Relaxed structures: Nb4W3C3N4

The amount of As in Nb4W3C3N4 was varied, by putting it in place of one N atom (site 4 of 4) in cells of 42 and 14 atoms. In each cell the atoms and the lattice relaxed.

Nb4W3C3N4 (P3m1), relaxed in AM05 (Quantum ESPRESSO):
{"group": "P3m1", "cell": {"a": 2.921, "c": 19.93}, "sites": [["C", "1a", 0, 0, 0.1417], ["C", "1a", 0, 0, 0.4269], ["C", "1a", 0, 0, 0.5769], ["N", "1a", 0, 0, 0.0028], ["N", "1a", 0, 0, 0.2793], ["N", "1a", 0, 0, 0.7141], ["N", "1a", 0, 0, 0.8584], ["Nb", "1b", "1/3", "2/3", 0.3567], ["Nb", "1b", "1/3", "2/3", 0.4995], ["Nb", "1b", "1/3", "2/3", 0.7862], ["Nb", "1b", "1/3", "2/3", 0.9296], ["W", "1b", "1/3", "2/3", 0.0722], ["W", "1b", "1/3", "2/3", 0.2122], ["W", "1b", "1/3", "2/3", 0.6434]]}

Nb4W3C3N4 (P3m1), relaxed in HSEsol (our DFT code):
{"group": "P3m1", "cell": {"a": 2.909, "c": 19.845}, "sites": [["C", "1a", 0, 0, 0.1416], ["C", "1a", 0, 0, 0.4269], ["C", "1a", 0, 0, 0.5774], ["N", "1a", 0, 0, 0.003], ["N", "1a", 0, 0, 0.2787], ["N", "1a", 0, 0, 0.7141], ["N", "1a", 0, 0, 0.8584], ["Nb", "1b", "1/3", "2/3", 0.3568], ["Nb", "1b", "1/3", "2/3", 0.4994], ["Nb", "1b", "1/3", "2/3", 0.7862], ["Nb", "1b", "1/3", "2/3", 0.9296], ["W", "1b", "1/3", "2/3", 0.0721], ["W", "1b", "1/3", "2/3", 0.2122], ["W", "1b", "1/3", "2/3", 0.6435]]}

As substituting for N (site 4 of 4) in Nb4W3C3N4 (P3m1), 8.33% As, relaxed in r2SCAN (our DFT code):
{"group": "P31m", "cell": {"a": 5.134, "c": 20.278}, "sites": [["As", "1a", 0, 0, 0.8581], ["C", "1a", 0, 0, 0.1447], ["C", "1a", 0, 0, 0.4258], ["C", "1a", 0, 0, 0.5746], ["C", "2b", "1/3", "2/3", 0.1447], ["C", "2b", "1/3", "2/3", 0.4258], ["C", "2b", "1/3", "2/3", 0.5746], ["N", "1a", 0, 0, 0.0085], ["N", "1a", 0, 0, 0.2796], ["N", "1a", 0, 0, 0.7088], ["N", "2b", "1/3", "2/3", 0.0092], ["N", "2b", "1/3", "2/3", 0.2796], ["N", "2b", "1/3", "2/3", 0.7079], ["N", "2b", "1/3", "2/3", 0.8588], ["Nb", "3c", 0, 0.3333, 0.3569], ["Nb", "3c", 0, 0.3334, 0.4974], ["Nb", "3c", 0, 0.3556, 0.7807], ["Nb", "3c", 0, 0.3566, 0.935], ["W", "3c", 0, 0.3317, 0.0763], ["W", "3c", 0, 0.3319, 0.6393], ["W", "3c", 0, 0.3334, 0.214]]}

As substituting for N (site 4 of 4) in Nb4W3C3N4 (P3m1), 8.33% As, relaxed in PBEsol (our DFT code):
{"group": "P31m", "cell": {"a": 5.105, "c": 20.162}, "sites": [["As", "1a", 0, 0, 0.858], ["C", "1a", 0, 0, 0.1448], ["C", "1a", 0, 0, 0.4259], ["C", "1a", 0, 0, 0.5741], ["C", "2b", "1/3", "2/3", 0.1449], ["C", "2b", "1/3", "2/3", 0.4258], ["C", "2b", "1/3", "2/3", 0.574], ["N", "1a", 0, 0, 0.0079], ["N", "1a", 0, 0, 0.2803], ["N", "1a", 0, 0, 0.7091], ["N", "2b", "1/3", "2/3", 0.009], ["N", "2b", "1/3", "2/3", 0.2803], ["N", "2b", "1/3", "2/3", 0.7078], ["N", "2b", "1/3", "2/3", 0.8586], ["Nb", "3c", 0, 0.3333, 0.3566], ["Nb", "3c", 0, 0.3334, 0.4975], ["Nb", "3c", 0, 0.3562, 0.7807], ["Nb", "3c", 0, 0.3571, 0.9351], ["W", "3c", 0, 0.3318, 0.0762], ["W", "3c", 0, 0.3319, 0.6394], ["W", "3c", 0, 0.3333, 0.2143]]}

As substituting for N (site 4 of 4) in Nb4W3C3N4 (P3m1), 8.33% As, relaxed in HSE06 (our DFT code):
{"group": "P31m", "cell": {"a": 5.106, "c": 20.16}, "sites": [["As", "1a", 0, 0, 0.858], ["C", "1a", 0, 0, 0.1446], ["C", "1a", 0, 0, 0.4259], ["C", "1a", 0, 0, 0.5745], ["C", "2b", "1/3", "2/3", 0.1447], ["C", "2b", "1/3", "2/3", 0.4259], ["C", "2b", "1/3", "2/3", 0.5744], ["N", "1a", 0, 0, 0.008], ["N", "1a", 0, 0, 0.2798], ["N", "1a", 0, 0, 0.7091], ["N", "2b", "1/3", "2/3", 0.0088], ["N", "2b", "1/3", "2/3", 0.2798], ["N", "2b", "1/3", "2/3", 0.7081], ["N", "2b", "1/3", "2/3", 0.8588], ["Nb", "3c", 0, 0.3333, 0.357], ["Nb", "3c", 0, 0.3334, 0.4974], ["Nb", "3c", 0, 0.3556, 0.7808], ["Nb", "3c", 0, 0.3565, 0.9348], ["W", "3c", 0, 0.3318, 0.0761], ["W", "3c", 0, 0.332, 0.6395], ["W", "3c", 0, 0.3334, 0.2142]]}

As substituting for N (site 4 of 4) in Nb4W3C3N4 (P3m1), 8.33% As, relaxed in HSEsol (our DFT code):
{"group": "P31m", "cell": {"a": 5.08, "c": 20.062}, "sites": [["As", "1a", 0, 0, 0.858], ["C", "1a", 0, 0, 0.1446], ["C", "1a", 0, 0, 0.4259], ["C", "1a", 0, 0, 0.5744], ["C", "2b", "1/3", "2/3", 0.1447], ["C", "2b", "1/3", "2/3", 0.4259], ["C", "2b", "1/3", "2/3", 0.5744], ["N", "1a", 0, 0, 0.0078], ["N", "1a", 0, 0, 0.2799], ["N", "1a", 0, 0, 0.7092], ["N", "2b", "1/3", "2/3", 0.0088], ["N", "2b", "1/3", "2/3", 0.2799], ["N", "2b", "1/3", "2/3", 0.7081], ["N", "2b", "1/3", "2/3", 0.8587], ["Nb", "3c", 0, 0.3333, 0.3568], ["Nb", "3c", 0, 0.3334, 0.4974], ["Nb", "3c", 0, 0.3556, 0.7808], ["Nb", "3c", 0, 0.3564, 0.9349], ["W", "3c", 0, 0.3318, 0.076], ["W", "3c", 0, 0.332, 0.6396], ["W", "3c", 0, 0.3334, 0.2142]]}

As substituting for N (site 4 of 4) in Nb4W3C3N4 (P3m1), 25% As, relaxed in r2SCAN (our DFT code):
14
Lattice="2.9788 0 0 -1.4894 2.5797 0 0 0 20.9842" pbc="T T T"
N 1.489 0.86 0.456
W 0 0 1.806
C 1.489 0.86 3.196
W 0 0 4.595
N 1.489 0.86 5.925
Nb 0 0 7.489
C 1.489 0.86 8.883
Nb 0 0 10.334
C 1.489 0.86 11.903
W 0 0 13.211
N 1.489 0.86 14.594
Nb 0 0 16.077
As 1.489 0.86 18.012
Nb 0 0 19.918

As substituting for N (site 4 of 4) in Nb4W3C3N4 (P3m1), 25% As, relaxed in PBEsol (our DFT code):
14
Lattice="2.959 0 0 -1.4795 2.5626 0 0 0 20.8946" pbc="T T T"
N 1.48 0.854 0.458
W 0 0 1.8
C 1.48 0.854 3.19
W 0 0 4.584
N 1.48 0.854 5.915
Nb 0 0 7.452
C 1.48 0.854 8.845
Nb 0 0 10.288
C 1.48 0.854 11.835
W 0 0 13.15
N 1.48 0.854 14.522
Nb 0 0 15.998
As 1.48 0.854 17.932
Nb 0 0 19.844

As substituting for N (site 4 of 4) in Nb4W3C3N4 (P3m1), 25% As, relaxed in AM05 (Quantum ESPRESSO):
14
Lattice="2.9562 0 0 -1.4781 2.5602 0 0 0 20.8985" pbc="T T T"
N 1.478 0.853 0.457
W 0 0 1.803
C 1.478 0.853 3.194
W 0 0 4.587
N 1.478 0.853 5.921
Nb 0 0 7.454
C 1.478 0.853 8.846
Nb 0 0 10.289
C 1.478 0.853 11.832
W 0 0 13.149
N 1.478 0.853 14.523
Nb 0 0 15.997
As 1.478 0.853 17.935
Nb 0 0 19.851

As substituting for N (site 4 of 4) in Nb4W3C3N4 (P3m1), 25% As, relaxed in HSE06 (our DFT code):
14
Lattice="2.963 0 0 -1.4815 2.566 0 0 0 20.8625" pbc="T T T"
N 1.481 0.855 0.446
W 0 0 1.79
C 1.481 0.855 3.176
W 0 0 4.571
N 1.481 0.855 5.894
Nb 0 0 7.448
C 1.481 0.855 8.834
Nb 0 0 10.273
C 1.481 0.855 11.831
W 0 0 13.137
N 1.481 0.855 14.514
Nb 0 0 15.984
As 1.481 0.855 17.908
Nb 0 0 19.799

As substituting for N (site 4 of 4) in Nb4W3C3N4 (P3m1), 25% As, relaxed in HSEsol (our DFT code):
14
Lattice="2.9472 0 0 -1.4736 2.5523 0 0 0 20.7576" pbc="T T T"
N 1.474 0.851 0.441
W 0 0 1.779
C 1.474 0.851 3.16
W 0 0 4.549
N 1.474 0.851 5.867
Nb 0 0 7.407
C 1.474 0.851 8.789
Nb 0 0 10.222
C 1.474 0.851 11.771
W 0 0 13.074
N 1.474 0.851 14.443
Nb 0 0 15.905
As 1.474 0.851 17.817
Nb 0 0 19.7
